MoFePt2 (Pmmm)

The starting structure is that of PtMn (P4/mmm), with Mn replaced by equal parts of Mo and Fe in one ordered arrangement.

Structure relaxed by PBEsol in the program VASP. Also run on that structure: rSCAN (VASP). Relaxed separately: the machine-learned potential MACE-MPA-0.

Computing times, on virtual CPUs of a shared Intel Xeon server
Method | k-points | One run
PBEsol (VASP) | 14×10×4 | 2.9 min on 8 CPUs
rSCAN (VASP) | 14×10×4 | 9 min on 16 CPUs
MACE-MPA-0 | n/a | under 1 s on 1 CPU
One run is the wall time to compute the 8-atom cell from scratch, at fixed geometry with those k-points, plus any analysis of its bands, orbitals and charges, which differs between methods.

The density of states is a broadened average over interpolated bands, and can be 20% or more from the value at the Fermi level itself. Bulk MoFePt2 was computed with one antiparallel order, which can lower its symmetry. At its relaxed geometry under PBEsol, the parallel order ends about 45 meV per magnetic atom higher, and no other order was tried.

Property | Method and value
Formation energy (eV/atom) | PBEsol gives −0.253, MACE-MPA-0 gives −0.240
Volume per atom (Å³) | PBEsol gives 14.12, MACE-MPA-0 gives 14.75
Bulk modulus (GPa) | MACE-MPA-0 gives 253
Density of states within 0.4 eV of E_F (states/eV per atom) | PBEsol gives 0.86, rSCAN gives 0.71

It has no band gap in PBEsol, and the states at the Fermi level are mainly Fe d, Mo d and Pt d.

At 0 K, MACE-MPA-0 finds no imaginary vibration in a supercell of 64 atoms.

The crystal is orthorhombic, Pmmm (No. 47), with a = 2.705 Å, b = 3.910 Å, c = 5.339 Å. Its sites are Fe 1a (0, 0, 0); Mo 1c (0, 0, 1/2); Pt 2t (1/2, 1/2, 0.247).